TaNbC2 (Imma)

This crystal was built from TaNbC2 (P4/mmm; itself made from TaC by substitution) by rearranging the Nb and Ta atoms into a pattern of space group Imma.

Structure relaxed by LDA in the program VASP. Relaxed separately: the machine-learned potential MACE-MPA-0.

Computing times, on virtual CPUs of a shared server
Method | k-points | One run
LDA (VASP) | 7×7×7 | 3.3 min on 4 CPUs
MACE-MPA-0 | n/a | under 1 s on 1 CPU
One run is the wall time to compute the 16-atom cell from scratch, at fixed geometry with those k-points, plus any analysis of its bands, orbitals and charges, which differs between methods.

The density of states is a broadened average over interpolated bands, and can be 20% or more from the value at the Fermi level itself. The formation energy's elemental references include diamond-cubic C. The k-mesh alone can make changes of about 3% in the density of states, so its trend here is hardly resolved.

Orthorhombic, Imma (No. 74), with a = 6.261 Å, b = 8.855 Å, c = 6.261 Å
C 4e (0, 1/4, 0.002), 8g (1/4, 0.001, 1/4), 4e (0, 1/4, 0.498)
Nb 4a (0, 0, 0), 4d (1/4, 1/4, 3/4)
Ta 4c (1/4, 1/4, 1/4), 4b (0, 0, 1/2)

Method | Formation energy (eV/atom) | Volume per atom (Å³) | Bulk modulus (GPa) | Density of states within 0.4 eV of E_F (states/eV per atom)
LDA | −0.653 | 10.85 | n/a | 0.33
MACE-MPA-0 | −0.593 | 11.32 | 361 | n/a

It has no band gap in LDA, and the states at the Fermi level are mainly Nb d and Ta d.

A sample of this composition has been made, with a cell that fits Fm-3m (Demirskyi et al., 2022).

At 0 K, MACE-MPA-0 finds no imaginary vibration at the zone centre.